Relaxed structures: GaS

In GaS, one S atom in 16 was replaced by V, Re or Ir. All runs used one cell of 32 atoms, in which the atoms and the lattice relaxed.

V substituting for S in GaS (P63/mmc), 1 in 16, spin-polarized, relaxed in r2SCAN+rVV10:
{"group": "P3m1", "cell": {"a": 7.156, "c": 15.075}, "sites": [["Ga", "1b", "1/3", "2/3", 0.1664], ["Ga", "1b", "1/3", "2/3", 0.3268], ["Ga", "1b", "1/3", "2/3", 0.682], ["Ga", "1b", "1/3", "2/3", 0.8474], ["Ga", "3d", 0.3017, 0.1508, 0.1634], ["Ga", "3d", 0.3277, 0.1639, 0.3261], ["Ga", "3d", 0.3355, 0.1678, 0.6729], ["Ga", "3d", 0.339, 0.1695, 0.8338], ["S", "1a", 0, 0, 0.4032], ["S", "1c", "2/3", "1/3", 0.6013], ["S", "1c", "2/3", "1/3", 0.9082], ["S", "3d", 0.1593, 0.3185, 0.9106], ["S", "3d", 0.1693, 0.3386, 0.6066], ["S", "3d", 0.5006, 0.0012, 0.397], ["S", "3d", 0.501, 0.0019, 0.0997], ["V", "1a", 0, 0, 0.0342]]}

V substituting for S in GaS (P63/mmc), 1 in 16, spin-polarized, relaxed in rVV10:
{"group": "P3m1", "cell": {"a": 7.311, "c": 15.049}, "sites": [["Ga", "1b", "1/3", "2/3", 0.1656], ["Ga", "1b", "1/3", "2/3", 0.3298], ["Ga", "1b", "1/3", "2/3", 0.6783], ["Ga", "1b", "1/3", "2/3", 0.8482], ["Ga", "3d", 0.3025, 0.1513, 0.1631], ["Ga", "3d", 0.3298, 0.1649, 0.3291], ["Ga", "3d", 0.3347, 0.1673, 0.6698], ["Ga", "3d", 0.3387, 0.1693, 0.8339], ["S", "1a", 0, 0, 0.4065], ["S", "1c", "2/3", "1/3", 0.598], ["S", "1c", "2/3", "1/3", 0.9091], ["S", "3d", 0.1581, 0.3163, 0.913], ["S", "3d", 0.1691, 0.3382, 0.6022], ["S", "3d", 0.5001, 0.0003, 0.4015], ["S", "3d", 0.5009, 0.0017, 0.0974], ["V", "1a", 0, 0, 0.0346]]}

Re substituting for S in GaS (P63/mmc), 1 in 16, spin-polarized, relaxed in r2SCAN+rVV10:
{"group": "P3m1", "cell": {"a": 7.172, "c": 14.974}, "sites": [["Ga", "1b", "1/3", "2/3", 0.1653], ["Ga", "1b", "1/3", "2/3", 0.3267], ["Ga", "1b", "1/3", "2/3", 0.6795], ["Ga", "1b", "1/3", "2/3", 0.8456], ["Ga", "3d", 0.3027, 0.1513, 0.1616], ["Ga", "3d", 0.3277, 0.1638, 0.3247], ["Ga", "3d", 0.3337, 0.1668, 0.6733], ["Ga", "3d", 0.3371, 0.1685, 0.8354], ["Re", "1a", 0, 0, 0.0466], ["S", "1a", 0, 0, 0.4022], ["S", "1c", "2/3", "1/3", 0.603], ["S", "1c", "2/3", "1/3", 0.9085], ["S", "3d", 0.1605, 0.321, 0.9126], ["S", "3d", 0.1686, 0.3372, 0.6053], ["S", "3d", 0.5008, 0.0015, 0.0982], ["S", "3d", 0.5011, 0.0022, 0.3962]]}

Re substituting for S in GaS (P63/mmc), 1 in 16, spin-polarized, relaxed in rVV10:
{"group": "P3m1", "cell": {"a": 7.335, "c": 14.947}, "sites": [["Ga", "1b", "1/3", "2/3", 0.1651], ["Ga", "1b", "1/3", "2/3", 0.3297], ["Ga", "1b", "1/3", "2/3", 0.6763], ["Ga", "1b", "1/3", "2/3", 0.8466], ["Ga", "3d", 0.3031, 0.1516, 0.1608], ["Ga", "3d", 0.3284, 0.1642, 0.3273], ["Ga", "3d", 0.3335, 0.1668, 0.6703], ["Ga", "3d", 0.3374, 0.1687, 0.8357], ["Re", "1a", 0, 0, 0.045], ["S", "1a", 0, 0, 0.4056], ["S", "1c", "2/3", "1/3", 0.5992], ["S", "1c", "2/3", "1/3", 0.9099], ["S", "3d", 0.1594, 0.3188, 0.9149], ["S", "3d", 0.1684, 0.3368, 0.6014], ["S", "3d", 0.5005, 0.001, 0.0971], ["S", "3d", 0.501, 0.002, 0.4001]]}

Ir substituting for S in GaS (P63/mmc), 1 in 16, relaxed in r2SCAN+rVV10:
{"group": "P3m1", "cell": {"a": 7.226, "c": 14.565}, "sites": [["Ga", "1b", "1/3", "2/3", 0.1619], ["Ga", "1b", "1/3", "2/3", 0.328], ["Ga", "1b", "1/3", "2/3", 0.6831], ["Ga", "1b", "1/3", "2/3", 0.8552], ["Ga", "3d", 0.2958, 0.1479, 0.1515], ["Ga", "3d", 0.3259, 0.1629, 0.321], ["Ga", "3d", 0.3351, 0.1675, 0.6731], ["Ga", "3d", 0.3362, 0.1681, 0.8397], ["Ir", "1a", 0, 0, 0.0488], ["S", "1a", 0, 0, 0.4013], ["S", "1c", "2/3", "1/3", 0.6001], ["S", "1c", "2/3", "1/3", 0.9129], ["S", "3d", 0.1578, 0.3155, 0.9186], ["S", "3d", 0.1694, 0.3387, 0.6051], ["S", "3d", 0.501, 0.002, 0.0998], ["S", "3d", 0.5021, 0.0042, 0.394]]}

Ir substituting for S in GaS (P63/mmc), 1 in 16, relaxed in rVV10:
{"group": "P3m1", "cell": {"a": 7.38, "c": 14.628}, "sites": [["Ga", "1b", "1/3", "2/3", 0.163], ["Ga", "1b", "1/3", "2/3", 0.3314], ["Ga", "1b", "1/3", "2/3", 0.6788], ["Ga", "1b", "1/3", "2/3", 0.854], ["Ga", "3d", 0.299, 0.1495, 0.1526], ["Ga", "3d", 0.3272, 0.1636, 0.3245], ["Ga", "3d", 0.3349, 0.1674, 0.6698], ["Ga", "3d", 0.336, 0.168, 0.8386], ["Ir", "1a", 0, 0, 0.0506], ["S", "1a", 0, 0, 0.4049], ["S", "1c", "2/3", "1/3", 0.5963], ["S", "1c", "2/3", "1/3", 0.9124], ["S", "3d", 0.1573, 0.3146, 0.9186], ["S", "3d", 0.169, 0.338, 0.6008], ["S", "3d", 0.5006, 0.0012, 0.0992], ["S", "3d", 0.5018, 0.0036, 0.3988]]}
